Relaxed structures: Zn7HgSe7Te

A uniaxial stress strained Zn7HgSe7Te along [0001]. Positive strain is tensile. Indices refer to the conventional cell of the ordered crystal (P3m1). The atoms and the rest of the lattice relaxed, so that the only stress is the imposed one.

Zn7HgSe7Te (P3m1), relaxed in HSE06 (VASP):
{"group": "P3m1", "cell": {"a": 4.102, "c": 27.013}, "sites": [["Hg", "1b", "1/3", "2/3", 0.2539], ["Se", "1b", "1/3", "2/3", 0.092], ["Se", "1b", "1/3", "2/3", 0.3517], ["Se", "1b", "1/3", "2/3", 0.5932], ["Se", "1c", "2/3", "1/3", 0.2123], ["Se", "1c", "2/3", "1/3", 0.4724], ["Se", "1c", "2/3", "1/3", 0.7141], ["Se", "1c", "2/3", "1/3", 0.9711], ["Te", "1b", "1/3", "2/3", 0.8416], ["Zn", "1b", "1/3", "2/3", 0.0004], ["Zn", "1b", "1/3", "2/3", 0.5017], ["Zn", "1b", "1/3", "2/3", 0.7433], ["Zn", "1c", "2/3", "1/3", 0.1208], ["Zn", "1c", "2/3", "1/3", 0.3807], ["Zn", "1c", "2/3", "1/3", 0.6225], ["Zn", "1c", "2/3", "1/3", 0.8801]]}

Zn7HgSe7Te (P3m1), -2% uniaxial strain along [0001], relaxed in HSE06 (VASP):
{"group": "P3m1", "cell": {"a": 4.124, "c": 26.476}, "sites": [["Hg", "1b", "1/3", "2/3", 0.2532], ["Se", "1b", "1/3", "2/3", 0.0927], ["Se", "1b", "1/3", "2/3", 0.3524], ["Se", "1b", "1/3", "2/3", 0.5937], ["Se", "1c", "2/3", "1/3", 0.2129], ["Se", "1c", "2/3", "1/3", 0.4729], ["Se", "1c", "2/3", "1/3", 0.7146], ["Se", "1c", "2/3", "1/3", 0.9718], ["Te", "1b", "1/3", "2/3", 0.842], ["Zn", "1b", "1/3", "2/3", 0.501], ["Zn", "1b", "1/3", "2/3", 0.7426], ["Zn", "1b", "1/3", "2/3", 0], ["Zn", "1c", "2/3", "1/3", 0.1204], ["Zn", "1c", "2/3", "1/3", 0.3801], ["Zn", "1c", "2/3", "1/3", 0.6219], ["Zn", "1c", "2/3", "1/3", 0.8796]]}

Zn7HgSe7Te (P3m1), -2% uniaxial strain along [0001], relaxed in PBEsol (VASP):
{"group": "P3m1", "cell": {"a": 4.08, "c": 26.246}, "sites": [["Hg", "1b", "1/3", "2/3", 0.2538], ["Se", "1b", "1/3", "2/3", 0.0923], ["Se", "1b", "1/3", "2/3", 0.353], ["Se", "1b", "1/3", "2/3", 0.5939], ["Se", "1c", "2/3", "1/3", 0.2121], ["Se", "1c", "2/3", "1/3", 0.4733], ["Se", "1c", "2/3", "1/3", 0.7146], ["Se", "1c", "2/3", "1/3", 0.9715], ["Te", "1b", "1/3", "2/3", 0.8418], ["Zn", "1b", "1/3", "2/3", 0.5013], ["Zn", "1b", "1/3", "2/3", 0.7427], ["Zn", "1b", "1/3", "2/3", 0.9996], ["Zn", "1c", "2/3", "1/3", 0.1198], ["Zn", "1c", "2/3", "1/3", 0.3806], ["Zn", "1c", "2/3", "1/3", 0.622], ["Zn", "1c", "2/3", "1/3", 0.8795]]}

Zn7HgSe7Te (P3m1), -2% uniaxial strain along [0001], relaxed in r2SCAN (VASP):
{"group": "P3m1", "cell": {"a": 4.1, "c": 26.403}, "sites": [["Hg", "1b", "1/3", "2/3", 0.2539], ["Se", "1b", "1/3", "2/3", 0.0921], ["Se", "1b", "1/3", "2/3", 0.3532], ["Se", "1b", "1/3", "2/3", 0.5939], ["Se", "1c", "2/3", "1/3", 0.2118], ["Se", "1c", "2/3", "1/3", 0.4733], ["Se", "1c", "2/3", "1/3", 0.7145], ["Se", "1c", "2/3", "1/3", 0.9713], ["Te", "1b", "1/3", "2/3", 0.8418], ["Zn", "1b", "1/3", "2/3", 0.5015], ["Zn", "1b", "1/3", "2/3", 0.7427], ["Zn", "1b", "1/3", "2/3", 0.9997], ["Zn", "1c", "2/3", "1/3", 0.1197], ["Zn", "1c", "2/3", "1/3", 0.3808], ["Zn", "1c", "2/3", "1/3", 0.6221], ["Zn", "1c", "2/3", "1/3", 0.8794]]}

Zn7HgSe7Te (P3m1), -1% uniaxial strain along [0001], relaxed in HSE06 (VASP):
{"group": "P3m1", "cell": {"a": 4.113, "c": 26.746}, "sites": [["Hg", "1b", "1/3", "2/3", 0.2536], ["Se", "1b", "1/3", "2/3", 0.0923], ["Se", "1b", "1/3", "2/3", 0.352], ["Se", "1b", "1/3", "2/3", 0.5935], ["Se", "1c", "2/3", "1/3", 0.2125], ["Se", "1c", "2/3", "1/3", 0.4726], ["Se", "1c", "2/3", "1/3", 0.7143], ["Se", "1c", "2/3", "1/3", 0.9714], ["Te", "1b", "1/3", "2/3", 0.8418], ["Zn", "1b", "1/3", "2/3", 0.0002], ["Zn", "1b", "1/3", "2/3", 0.5014], ["Zn", "1b", "1/3", "2/3", 0.743], ["Zn", "1c", "2/3", "1/3", 0.1206], ["Zn", "1c", "2/3", "1/3", 0.3805], ["Zn", "1c", "2/3", "1/3", 0.6222], ["Zn", "1c", "2/3", "1/3", 0.8798]]}

Zn7HgSe7Te (P3m1), -1% uniaxial strain along [0001], relaxed in PBEsol (VASP):
{"group": "P3m1", "cell": {"a": 4.068, "c": 26.514}, "sites": [["Hg", "1b", "1/3", "2/3", 0.2542], ["Se", "1b", "1/3", "2/3", 0.0918], ["Se", "1b", "1/3", "2/3", 0.3526], ["Se", "1b", "1/3", "2/3", 0.5937], ["Se", "1c", "2/3", "1/3", 0.2117], ["Se", "1c", "2/3", "1/3", 0.473], ["Se", "1c", "2/3", "1/3", 0.7144], ["Se", "1c", "2/3", "1/3", 0.9711], ["Te", "1b", "1/3", "2/3", 0.8415], ["Zn", "1b", "1/3", "2/3", 0.5017], ["Zn", "1b", "1/3", "2/3", 0.7431], ["Zn", "1b", "1/3", "2/3", 0.9998], ["Zn", "1c", "2/3", "1/3", 0.1201], ["Zn", "1c", "2/3", "1/3", 0.3809], ["Zn", "1c", "2/3", "1/3", 0.6224], ["Zn", "1c", "2/3", "1/3", 0.8797]]}

Zn7HgSe7Te (P3m1), -1% uniaxial strain along [0001], relaxed in r2SCAN (VASP):
{"group": "P3m1", "cell": {"a": 4.089, "c": 26.672}, "sites": [["Hg", "1b", "1/3", "2/3", 0.2543], ["Se", "1b", "1/3", "2/3", 0.0917], ["Se", "1b", "1/3", "2/3", 0.3529], ["Se", "1b", "1/3", "2/3", 0.5936], ["Se", "1c", "2/3", "1/3", 0.2114], ["Se", "1c", "2/3", "1/3", 0.4731], ["Se", "1c", "2/3", "1/3", 0.7142], ["Se", "1c", "2/3", "1/3", 0.9709], ["Te", "1b", "1/3", "2/3", 0.8415], ["Zn", "1b", "1/3", "2/3", 0.5019], ["Zn", "1b", "1/3", "2/3", 0.7431], ["Zn", "1b", "1/3", "2/3", 0.9999], ["Zn", "1c", "2/3", "1/3", 0.1199], ["Zn", "1c", "2/3", "1/3", 0.3813], ["Zn", "1c", "2/3", "1/3", 0.6224], ["Zn", "1c", "2/3", "1/3", 0.8796]]}

Zn7HgSe7Te (P3m1), +1% uniaxial strain along [0001], relaxed in HSE06 (VASP):
{"group": "P3m1", "cell": {"a": 4.092, "c": 27.286}, "sites": [["Hg", "1b", "1/3", "2/3", 0.2542], ["Se", "1b", "1/3", "2/3", 0.0917], ["Se", "1b", "1/3", "2/3", 0.3514], ["Se", "1b", "1/3", "2/3", 0.593], ["Se", "1c", "2/3", "1/3", 0.212], ["Se", "1c", "2/3", "1/3", 0.4721], ["Se", "1c", "2/3", "1/3", 0.7138], ["Se", "1c", "2/3", "1/3", 0.9708], ["Te", "1b", "1/3", "2/3", 0.8414], ["Zn", "1b", "1/3", "2/3", 0.0006], ["Zn", "1b", "1/3", "2/3", 0.5019], ["Zn", "1b", "1/3", "2/3", 0.7436], ["Zn", "1c", "2/3", "1/3", 0.1211], ["Zn", "1c", "2/3", "1/3", 0.381], ["Zn", "1c", "2/3", "1/3", 0.6228], ["Zn", "1c", "2/3", "1/3", 0.8803]]}

Zn7HgSe7Te (P3m1), +1% uniaxial strain along [0001], relaxed in PBEsol (VASP):
{"group": "P3m1", "cell": {"a": 4.046, "c": 27.05}, "sites": [["Hg", "1b", "1/3", "2/3", 0.2547], ["Se", "1b", "1/3", "2/3", 0.0911], ["Se", "1b", "1/3", "2/3", 0.3519], ["Se", "1b", "1/3", "2/3", 0.5932], ["Se", "1c", "2/3", "1/3", 0.2111], ["Se", "1c", "2/3", "1/3", 0.4724], ["Se", "1c", "2/3", "1/3", 0.7139], ["Se", "1c", "2/3", "1/3", 0.9705], ["Te", "1b", "1/3", "2/3", 0.8412], ["Zn", "1b", "1/3", "2/3", 0.0003], ["Zn", "1b", "1/3", "2/3", 0.5023], ["Zn", "1b", "1/3", "2/3", 0.7438], ["Zn", "1c", "2/3", "1/3", 0.1206], ["Zn", "1c", "2/3", "1/3", 0.3814], ["Zn", "1c", "2/3", "1/3", 0.623], ["Zn", "1c", "2/3", "1/3", 0.8803]]}

Zn7HgSe7Te (P3m1), +1% uniaxial strain along [0001], relaxed in r2SCAN (VASP):
{"group": "P3m1", "cell": {"a": 4.067, "c": 27.211}, "sites": [["Hg", "1b", "1/3", "2/3", 0.2549], ["Se", "1b", "1/3", "2/3", 0.091], ["Se", "1b", "1/3", "2/3", 0.3523], ["Se", "1b", "1/3", "2/3", 0.5932], ["Se", "1c", "2/3", "1/3", 0.2108], ["Se", "1c", "2/3", "1/3", 0.4726], ["Se", "1c", "2/3", "1/3", 0.7137], ["Se", "1c", "2/3", "1/3", 0.9703], ["Te", "1b", "1/3", "2/3", 0.8411], ["Zn", "1b", "1/3", "2/3", 0.0003], ["Zn", "1b", "1/3", "2/3", 0.5026], ["Zn", "1b", "1/3", "2/3", 0.7437], ["Zn", "1c", "2/3", "1/3", 0.1204], ["Zn", "1c", "2/3", "1/3", 0.3818], ["Zn", "1c", "2/3", "1/3", 0.623], ["Zn", "1c", "2/3", "1/3", 0.8801]]}

Zn7HgSe7Te (P3m1), +2% uniaxial strain along [0001], relaxed in HSE06 (VASP):
{"group": "P3m1", "cell": {"a": 4.082, "c": 27.556}, "sites": [["Hg", "1b", "1/3", "2/3", 0.2544], ["Se", "1b", "1/3", "2/3", 0.0914], ["Se", "1b", "1/3", "2/3", 0.3512], ["Se", "1b", "1/3", "2/3", 0.5928], ["Se", "1c", "2/3", "1/3", 0.2118], ["Se", "1c", "2/3", "1/3", 0.4719], ["Se", "1c", "2/3", "1/3", 0.7137], ["Se", "1c", "2/3", "1/3", 0.9705], ["Te", "1b", "1/3", "2/3", 0.8412], ["Zn", "1b", "1/3", "2/3", 0.0007], ["Zn", "1b", "1/3", "2/3", 0.5022], ["Zn", "1b", "1/3", "2/3", 0.7439], ["Zn", "1c", "2/3", "1/3", 0.1213], ["Zn", "1c", "2/3", "1/3", 0.3812], ["Zn", "1c", "2/3", "1/3", 0.6231], ["Zn", "1c", "2/3", "1/3", 0.8804]]}

Zn7HgSe7Te (P3m1), +2% uniaxial strain along [0001], relaxed in PBEsol (VASP):
{"group": "P3m1", "cell": {"a": 4.036, "c": 27.318}, "sites": [["Hg", "1b", "1/3", "2/3", 0.2551], ["Se", "1b", "1/3", "2/3", 0.0908], ["Se", "1b", "1/3", "2/3", 0.3517], ["Se", "1b", "1/3", "2/3", 0.593], ["Se", "1c", "2/3", "1/3", 0.211], ["Se", "1c", "2/3", "1/3", 0.4722], ["Se", "1c", "2/3", "1/3", 0.7137], ["Se", "1c", "2/3", "1/3", 0.9702], ["Te", "1b", "1/3", "2/3", 0.8409], ["Zn", "1b", "1/3", "2/3", 0.0005], ["Zn", "1b", "1/3", "2/3", 0.5025], ["Zn", "1b", "1/3", "2/3", 0.7439], ["Zn", "1c", "2/3", "1/3", 0.1209], ["Zn", "1c", "2/3", "1/3", 0.3817], ["Zn", "1c", "2/3", "1/3", 0.6232], ["Zn", "1c", "2/3", "1/3", 0.8805]]}

Zn7HgSe7Te (P3m1), +2% uniaxial strain along [0001], relaxed in r2SCAN (VASP):
{"group": "P3m1", "cell": {"a": 4.057, "c": 27.48}, "sites": [["Hg", "1b", "1/3", "2/3", 0.2553], ["Se", "1b", "1/3", "2/3", 0.0907], ["Se", "1b", "1/3", "2/3", 0.3522], ["Se", "1b", "1/3", "2/3", 0.5929], ["Se", "1c", "2/3", "1/3", 0.2107], ["Se", "1c", "2/3", "1/3", 0.4724], ["Se", "1c", "2/3", "1/3", 0.7134], ["Se", "1c", "2/3", "1/3", 0.97], ["Te", "1b", "1/3", "2/3", 0.8408], ["Zn", "1b", "1/3", "2/3", 0.0004], ["Zn", "1b", "1/3", "2/3", 0.5027], ["Zn", "1b", "1/3", "2/3", 0.7438], ["Zn", "1c", "2/3", "1/3", 0.1208], ["Zn", "1c", "2/3", "1/3", 0.3821], ["Zn", "1c", "2/3", "1/3", 0.6232], ["Zn", "1c", "2/3", "1/3", 0.8803]]}

Zn7HgSe7Te (P3m1), +2% uniaxial strain along [0001], other dimensions held, relaxed in HSE06 (VASP):
{"group": "P3m1", "cell": {"a": 4.102, "c": 27.556}, "sites": [["Hg", "1b", "1/3", "2/3", 0.2541], ["Se", "1b", "1/3", "2/3", 0.0915], ["Se", "1b", "1/3", "2/3", 0.3512], ["Se", "1b", "1/3", "2/3", 0.5929], ["Se", "1c", "2/3", "1/3", 0.212], ["Se", "1c", "2/3", "1/3", 0.472], ["Se", "1c", "2/3", "1/3", 0.7138], ["Se", "1c", "2/3", "1/3", 0.9706], ["Te", "1b", "1/3", "2/3", 0.8414], ["Zn", "1b", "1/3", "2/3", 0.0007], ["Zn", "1b", "1/3", "2/3", 0.5021], ["Zn", "1b", "1/3", "2/3", 0.7438], ["Zn", "1c", "2/3", "1/3", 0.1212], ["Zn", "1c", "2/3", "1/3", 0.381], ["Zn", "1c", "2/3", "1/3", 0.623], ["Zn", "1c", "2/3", "1/3", 0.8803]]}

Zn7HgSe7Te (P3m1), +2% uniaxial strain along [0001], other dimensions held, relaxed in PBEsol (VASP):
{"group": "P3m1", "cell": {"a": 4.057, "c": 27.318}, "sites": [["Hg", "1b", "1/3", "2/3", 0.2548], ["Se", "1b", "1/3", "2/3", 0.091], ["Se", "1b", "1/3", "2/3", 0.3517], ["Se", "1b", "1/3", "2/3", 0.593], ["Se", "1c", "2/3", "1/3", 0.2112], ["Se", "1c", "2/3", "1/3", 0.4723], ["Se", "1c", "2/3", "1/3", 0.7138], ["Se", "1c", "2/3", "1/3", 0.9703], ["Te", "1b", "1/3", "2/3", 0.8411], ["Zn", "1b", "1/3", "2/3", 0.0004], ["Zn", "1b", "1/3", "2/3", 0.5024], ["Zn", "1b", "1/3", "2/3", 0.7439], ["Zn", "1c", "2/3", "1/3", 0.1209], ["Zn", "1c", "2/3", "1/3", 0.3815], ["Zn", "1c", "2/3", "1/3", 0.6231], ["Zn", "1c", "2/3", "1/3", 0.8804]]}

Zn7HgSe7Te (P3m1), +2% uniaxial strain along [0001], other dimensions held, relaxed in r2SCAN (VASP):
{"group": "P3m1", "cell": {"a": 4.077, "c": 27.48}, "sites": [["Hg", "1b", "1/3", "2/3", 0.255], ["Se", "1b", "1/3", "2/3", 0.0909], ["Se", "1b", "1/3", "2/3", 0.3522], ["Se", "1b", "1/3", "2/3", 0.593], ["Se", "1c", "2/3", "1/3", 0.2109], ["Se", "1c", "2/3", "1/3", 0.4725], ["Se", "1c", "2/3", "1/3", 0.7135], ["Se", "1c", "2/3", "1/3", 0.9701], ["Te", "1b", "1/3", "2/3", 0.841], ["Zn", "1b", "1/3", "2/3", 0.0004], ["Zn", "1b", "1/3", "2/3", 0.5026], ["Zn", "1b", "1/3", "2/3", 0.7437], ["Zn", "1c", "2/3", "1/3", 0.1208], ["Zn", "1c", "2/3", "1/3", 0.382], ["Zn", "1c", "2/3", "1/3", 0.6231], ["Zn", "1c", "2/3", "1/3", 0.8802]]}
